Relaxed structures: WSiC2

In WSiC2, one C atom in 16 (4-fold site) was replaced by B, N or P. All runs used one cell of 32 atoms, in which the atoms and the lattice relaxed.

B substituting for C (4-fold site) in WSiC2 (P63mc), 1 in 16, relaxed in PBE (VASP):
{"group": "P3m1", "cell": {"a": 6.234, "c": 11.289}, "sites": [["B", "1a", 0, 0, 0.494], ["C", "1a", 0, 0, 0.9832], ["C", "1b", "1/3", "2/3", 0.2598], ["C", "1c", "2/3", "1/3", 0.7616], ["C", "3d", 0.0006, 0.5003, 0.9849], ["C", "3d", 0.1664, 0.3327, 0.7609], ["C", "3d", 0.334, 0.167, 0.2577], ["C", "3d", 0.505, 0.01, 0.4817], ["Si", "1a", 0, 0, 0.3083], ["Si", "1a", 0, 0, 0.8101], ["Si", "3d", 0.5005, 0.001, 0.8102], ["Si", "3d", 0.5006, 0.0011, 0.3096], ["W", "1b", "1/3", "2/3", 0.0697], ["W", "1c", "2/3", "1/3", 0.5693], ["W", "3d", 0.1773, 0.3545, 0.5717], ["W", "3d", 0.3327, 0.1663, 0.0687]]}

N substituting for C (4-fold site) in WSiC2 (P63mc), 1 in 16, relaxed in PBE (VASP):
{"group": "P3m1", "cell": {"a": 6.195, "c": 11.284}, "sites": [["C", "1a", 0, 0, 0.9857], ["C", "1b", "1/3", "2/3", 0.2597], ["C", "1c", "2/3", "1/3", 0.7604], ["C", "3d", 0.0022, 0.5011, 0.4853], ["C", "3d", 0.1676, 0.3352, 0.7606], ["C", "3d", 0.3334, 0.1667, 0.2606], ["C", "3d", 0.5007, 0.0013, 0.9841], ["N", "1a", 0, 0, 0.4693], ["Si", "1a", 0, 0, 0.3089], ["Si", "1a", 0, 0, 0.8053], ["Si", "3d", 0.0002, 0.5001, 0.3117], ["Si", "3d", 0.0004, 0.5002, 0.8109], ["W", "1b", "1/3", "2/3", 0.0704], ["W", "1c", "2/3", "1/3", 0.5699], ["W", "3d", 0.1609, 0.3218, 0.5707], ["W", "3d", 0.3337, 0.1668, 0.0704]]}

P substituting for C (4-fold site) in WSiC2 (P63mc), 1 in 16, relaxed in PBE (VASP):
{"group": "P3m1", "cell": {"a": 6.238, "c": 11.464}, "sites": [["C", "1a", 0, 0, 0.9762], ["C", "1b", "1/3", "2/3", 0.2611], ["C", "1c", "2/3", "1/3", 0.7633], ["C", "3d", 0.0013, 0.5007, 0.9885], ["C", "3d", 0.1666, 0.3332, 0.7667], ["C", "3d", 0.3442, 0.1721, 0.2552], ["C", "3d", 0.5058, 0.0116, 0.4811], ["P", "1a", 0, 0, 0.4752], ["Si", "1a", 0, 0, 0.2658], ["Si", "1a", 0, 0, 0.8106], ["Si", "3d", 0.5006, 0.0012, 0.3135], ["Si", "3d", 0.5011, 0.0022, 0.8116], ["W", "1b", "1/3", "2/3", 0.0728], ["W", "1c", "2/3", "1/3", 0.5684], ["W", "3d", 0.186, 0.372, 0.581], ["W", "3d", 0.3254, 0.1627, 0.0686]]}
